Relaxed structures: MgMoRh2

One point defect at a time was put into MgMoRh2: Mg-on-Mo antisite; Rh-on-Mo antisite; Rh vacancy. The perfect cell has 32 atoms. Its lattice was held, and the atoms relaxed.

MgMoRh2 (P4/mmm), relaxed in r2SCAN:
{"group": "P4/mmm", "cell": {"a": 2.861, "c": 7.165}, "sites": [["Mg", "1a", 0, 0, 0], ["Mo", "1b", 0, 0, 0.5], ["Rh", "2h", 0.5, 0.5, 0.2541]]}

A neutral Mg-on-Mo antisite in MgMoRh2 (P4/mmm), 32-atom cell, relaxed in r2SCAN:
{"group": "I4/mmm", "cell": {"a": 8.093, "c": 14.329}, "sites": [["Mg", "2a", 0, 0, 0], ["Mg", "4d", 0, 0.5, 0.25], ["Mg", "4e", 0, 0, 0.2461], ["Mg", "8f", 0.25, 0.25, 0.25], ["Mo", "2b", 0, 0, 0.5], ["Mo", "4c", 0, 0.5, 0], ["Mo", "8h", 0.2411, 0.2411, 0.5], ["Rh", "16n", 0, 0.2484, 0.3759], ["Rh", "16n", 0, 0.2516, 0.1199]]}

A neutral Mg-on-Mo antisite in MgMoRh2 (P4/mmm), 32-atom cell, relaxed in PBEsol:
{"group": "I4/mmm", "cell": {"a": 8.031, "c": 14.402}, "sites": [["Mg", "2a", 0, 0, 0], ["Mg", "4d", 0, 0.5, 0.25], ["Mg", "4e", 0, 0, 0.2468], ["Mg", "8f", 0.25, 0.25, 0.25], ["Mo", "2b", 0, 0, 0.5], ["Mo", "4c", 0, 0.5, 0], ["Mo", "8h", 0.242, 0.242, 0.5], ["Rh", "16n", 0, 0.2487, 0.3773], ["Rh", "16n", 0, 0.2514, 0.1194]]}

A neutral Rh-on-Mo antisite in MgMoRh2 (P4/mmm), 32-atom cell, relaxed in r2SCAN:
{"group": "I4/mmm", "cell": {"a": 8.093, "c": 14.329}, "sites": [["Mg", "4d", 0, 0.5, 0.25], ["Mg", "4e", 0, 0, 0.2507], ["Mg", "8f", 0.25, 0.25, 0.25], ["Mo", "2b", 0, 0, 0.5], ["Mo", "4c", 0, 0.5, 0], ["Mo", "8h", 0.2484, 0.2484, 0], ["Rh", "2a", 0, 0, 0], ["Rh", "16n", 0, 0.249, 0.1226], ["Rh", "16n", 0, 0.2499, 0.3776]]}

A neutral Rh-on-Mo antisite in MgMoRh2 (P4/mmm), 32-atom cell, relaxed in PBEsol:
{"group": "I4/mmm", "cell": {"a": 8.031, "c": 14.402}, "sites": [["Mg", "4d", 0, 0.5, 0.25], ["Mg", "4e", 0, 0, 0.2507], ["Mg", "8f", 0.25, 0.25, 0.25], ["Mo", "2b", 0, 0, 0.5], ["Mo", "4c", 0, 0.5, 0], ["Mo", "8h", 0.2482, 0.2482, 0], ["Rh", "2a", 0, 0, 0], ["Rh", "16n", 0, 0.249, 0.1217], ["Rh", "16n", 0, 0.2499, 0.3787]]}

A neutral Rh vacancy in MgMoRh2 (P4/mmm), 32-atom cell, relaxed in r2SCAN:
{"group": "I4mm", "cell": {"a": 8.093, "c": 14.329}, "sites": [["Mg", "8d", 0, 0.2479, 0.002], ["Mg", "8d", 0, 0.2501, 0.4991], ["Mo", "8d", 0, 0.2497, 0.7498], ["Mo", "8d", 0, 0.254, 0.25], ["Rh", "2a", 0, 0, 0.368], ["Rh", "2a", 0, 0, 0.6262], ["Rh", "2a", 0, 0, 0.8723], ["Rh", "4b", 0, 0.5, 0.1261], ["Rh", "4b", 0, 0.5, 0.3723], ["Rh", "8c", 0.2495, 0.2495, 0.8733], ["Rh", "8c", 0.2498, 0.2498, 0.128]]}

A neutral Rh vacancy in MgMoRh2 (P4/mmm), 32-atom cell, relaxed in PBEsol:
{"group": "I4mm", "cell": {"a": 8.031, "c": 14.402}, "sites": [["Mg", "8d", 0, 0.2479, 0.0021], ["Mg", "8d", 0, 0.2501, 0.4992], ["Mo", "8d", 0, 0.2499, 0.7499], ["Mo", "8d", 0, 0.2533, 0.25], ["Rh", "2a", 0, 0, 0.3676], ["Rh", "2a", 0, 0, 0.6277], ["Rh", "2a", 0, 0, 0.8713], ["Rh", "4b", 0, 0.5, 0.1273], ["Rh", "4b", 0, 0.5, 0.3711], ["Rh", "8c", 0.2497, 0.2497, 0.8721], ["Rh", "8c", 0.25, 0.25, 0.1289]]}
